Orthorhombic K2Co2Ge2O7 from first principles

The starting structure is that of Na2Zn2Si2O7 (Ama2), with Zn replaced by Co, Na replaced by K, and Si replaced by Ge.

VASP relaxed the atoms and the lattice in PBE+U, with PBE PAW potentials (O, K_sv, Co, Ge_d), a 520 eV cutoff, Gaussian smearing of 0.05 eV, U = 3.32 eV on Co d and 2×5×5 k-points along the computed cell's own vectors. r2SCAN was run once at that geometry, with no U, from the same starting spins. The spins are collinear and spin–orbit coupling is left out, so no moment has an orbital part. An atom's moment is the part within a sphere round it, so the atoms' moments needn't add up to the cell's. In a test, such moments on V to Ni lay typically 0.2 to 0.4 μB from measured ordered moments. In a test, a search of spin orders like the one below ended with antiparallel spins for three in four known antiferromagnets, and with parallel ones for seven in eight ferromagnets.

Computing times, on virtual CPUs of a shared Intel Xeon server
Method | k-points | Work | Runs | Total CPU time
PBE+U (VASP) | 2×5×5 | 1 cell of 26 atoms, relaxed | 6 | 6.7 h
r2SCAN (VASP) | 2×5×5 | 1 cell of 26 atoms, fixed geometry | 1 | 2.2 h
A total includes any relaxation, mostly from another method's geometry, and further runs for band edges, spin states, other properties or references, whose cells and meshes can differ.

The PBE+U formation energy is against the pure elements, each relaxed by the same method but with no U on Co. It includes the fitted corrections of Wang et al. (2021) that the Materials Project uses: −0.687 eV for each O and −1.638 eV for each Co. In a test on known compounds, such values lay typically 0.05 eV per atom from measured enthalpies, and over 0.18 in one case of ten. It doesn't show whether the crystal is stable against other compounds.

Net spin moment of the 26-atom cell: PBE+U gives 0.00 μB, r2SCAN gives 0.00 μB
Formation energy: PBE+U gives −1.900 eV/atom
Volume: PBE+U gives 15.45 Å³ per atom

In PBE+U the state given has antiparallel spins that cancel, and a gap at the computed k-points. Its spins started with sizes of 4 μB on Co. The crystal was first relaxed from a start with parallel spins, and two other patterns of signs were then tried at that geometry. The lower lay 10 meV per atom of Co below the first state, so it was relaxed in its turn and is the one given. The first had parallel spins, with a net moment of 12.00 μB for this cell. So small a difference leaves the true order open. The relaxation kept the symmetry of the atoms and their starting spins. Any distortions of under 0.02 Å were then averaged out.

The crystal is orthorhombic (Ama2). Its 26-atom cell in POSCAR format:
K2Co2Ge2O7
1.0
14.6906 0 0
0 5.0557 2.7043
0 -5.0557 2.7043
O K Co Ge
14 4 4 4
Direct
0.3741 0.6872 0.6061
0.6259 0.6061 0.6872
0.1259 0.6872 0.6061
0.8741 0.6061 0.6872
0.4425 0.4748 0.9322
0.5575 0.9322 0.4748
0.0575 0.4748 0.9322
0.9425 0.9322 0.4748
0.37 0.0864 0.3675
0.63 0.3675 0.0864
0.13 0.0864 0.3675
0.87 0.3675 0.0864
0.75 0.8393 0.4736
0.25 0.4736 0.8393
0.25 0.0753 0.9875
0.75 0.9875 0.0753
0.5 0.0171 0.0171
0 0.0171 0.0171
0.4271 0.768 0.3501
0.5729 0.3501 0.768
0.0729 0.768 0.3501
0.9271 0.3501 0.768
0.3604 0.424 0.6727
0.6396 0.6727 0.424
0.1396 0.424 0.6727
0.8604 0.6727 0.424

Spin moments in μB, in the same order of atoms:
PBE+U: 0.04 −0.04 −0.04 0.04 0.00 0.00 0.00 0.00 0.05 −0.05 −0.05 0.05 0.00 0.00 0.00 0.00 0.00 0.00 2.68 −2.68 −2.68 2.68 0.02 −0.02 −0.02 0.02
r2SCAN: 0.06 −0.06 −0.06 0.06 0.00 0.00 0.00 0.00 0.06 −0.06 −0.06 0.06 0.00 0.00 0.00 0.00 0.00 0.00 2.63 −2.63 −2.63 2.63 0.02 −0.02 −0.02 0.02